Relaxed structures: SnPbSeTe

In SnPbSeTe, one Sn atom in 7 was replaced by Cu, Ga or In. All runs used one cell of 28 atoms, in which the atoms and the lattice relaxed.

Cu substituting for Sn in SnPbSeTe (R3m), 1 in 7, relaxed in rVV10:
{"group": "R3", "cell": {"a": 11.78, "c": 22.303}, "sites": [["Cu", "3a", 0, 0, 0.6247], ["Pb", "3a", 0, 0, 0.0743], ["Pb", "9b", 0.044, 0.2379, 0.741], ["Pb", "9b", 0.1437, 0.7103, 0.0766], ["Se", "3a", 0, 0, 0.8154], ["Se", "9b", 0.047, 0.2417, 0.481], ["Se", "9b", 0.1423, 0.7137, 0.814], ["Sn", "9b", 0.0495, 0.2427, 0.2293], ["Sn", "9b", 0.1437, 0.719, 0.5634], ["Te", "3a", 0, 0, 0.3091], ["Te", "9b", 0.0499, 0.2383, 0.9771], ["Te", "9b", 0.1449, 0.7154, 0.308]]}

Ga substituting for Sn in SnPbSeTe (R3m), 1 in 7, relaxed in rVV10:
{"group": "R3", "cell": {"a": 11.838, "c": 22.018}, "sites": [["Ga", "3a", 0, 0, 0.4387], ["Pb", "3a", 0, 0, 0.9257], ["Pb", "9b", 0.0413, 0.804, 0.5939], ["Pb", "9b", 0.1394, 0.4285, 0.9248], ["Se", "3a", 0, 0, 0.1808], ["Se", "9b", 0.0464, 0.8088, 0.8479], ["Se", "9b", 0.1418, 0.4266, 0.181], ["Sn", "9b", 0.0515, 0.8102, 0.103], ["Sn", "9b", 0.1438, 0.425, 0.4364], ["Te", "3a", 0, 0, 0.686], ["Te", "9b", 0.0477, 0.8111, 0.3524], ["Te", "9b", 0.1425, 0.4284, 0.6853]]}
